Relaxed structures: K2TlCl3

In K2TlCl3, every K atom was replaced by Na or Cs. Each began in the structure of K2TlCl3, and the atoms and the lattice relaxed within its symmetry.

K2TlCl3 (Immm), relaxed in r2SCAN (our DFT code):
{"group": "Immm", "cell": {"a": 4.472, "b": 6.34, "c": 13.501}, "sites": [["Cl", "2d", 0, 0.5, 0], ["Cl", "4j", 0, 0.5, 0.3279], ["K", "4i", 0, 0, 0.3349], ["Tl", "2a", 0, 0, 0]]}

K2TlCl3 (Immm), relaxed in AM05 (VASP):
{"group": "Immm", "cell": {"a": 4.51, "b": 6.369, "c": 13.545}, "sites": [["Cl", "2d", 0, 0.5, 0], ["Cl", "4j", 0, 0.5, 0.3303], ["K", "4i", 0, 0, 0.3345], ["Tl", "2a", 0, 0, 0]]}

Na2TlCl3 (Immm), relaxed in PBEsol (our DFT code):
{"group": "Immm", "cell": {"a": 4.072, "b": 6.025, "c": 12.572}, "sites": [["Cl", "2d", 0, 0.5, 0], ["Cl", "4j", 0, 0.5, 0.3123], ["Na", "4i", 0, 0, 0.3349], ["Tl", "2a", 0, 0, 0]]}

Na2TlCl3 (Immm), relaxed in r2SCAN+SOC (our DFT code):
{"group": "Immm", "cell": {"a": 4.077, "b": 6.076, "c": 12.689}, "sites": [["Cl", "2d", 0, 0.5, 0], ["Cl", "4j", 0, 0.5, 0.3104], ["Na", "4i", 0, 0, 0.335], ["Tl", "2a", 0, 0, 0]]}

Na2TlCl3 (Immm), relaxed in HSE06 (our DFT code):
{"group": "Immm", "cell": {"a": 4.131, "b": 6.15, "c": 12.763}, "sites": [["Cl", "2d", 0, 0.5, 0], ["Cl", "4j", 0, 0.5, 0.3104], ["Na", "4i", 0, 0, 0.3336], ["Tl", "2a", 0, 0, 0]]}

Cs2TlCl3 (Immm), relaxed in r2SCAN (our DFT code):
{"group": "Immm", "cell": {"a": 4.798, "b": 6.832, "c": 14.45}, "sites": [["Cl", "2d", 0, 0.5, 0], ["Cl", "4j", 0, 0.5, 0.3477], ["Cs", "4i", 0, 0, 0.3313], ["Tl", "2a", 0, 0, 0]]}

Cs2TlCl3 (Immm), relaxed in AM05 (VASP):
{"group": "Immm", "cell": {"a": 4.806, "b": 6.851, "c": 14.483}, "sites": [["Cl", "2d", 0, 0.5, 0], ["Cl", "4j", 0, 0.5, 0.3476], ["Cs", "4i", 0, 0, 0.3326], ["Tl", "2a", 0, 0, 0]]}

Cs2TlCl3 (Immm), relaxed in r2SCAN+SOC (our DFT code):
{"group": "Immm", "cell": {"a": 4.795, "b": 6.827, "c": 14.432}, "sites": [["Cl", "2d", 0, 0.5, 0], ["Cl", "4j", 0, 0.5, 0.3481], ["Cs", "4i", 0, 0, 0.3312], ["Tl", "2a", 0, 0, 0]]}

Cs2TlCl3 (Immm), relaxed in LDA (CP2K):
{"group": "Immm", "cell": {"a": 4.664, "b": 6.59, "c": 13.891}, "sites": [["Cl", "2d", 0, 0.5, 0], ["Cl", "4j", 0, 0.5, 0.3476], ["Cs", "4i", 0, 0, 0.3313], ["Tl", "2a", 0, 0, 0]]}
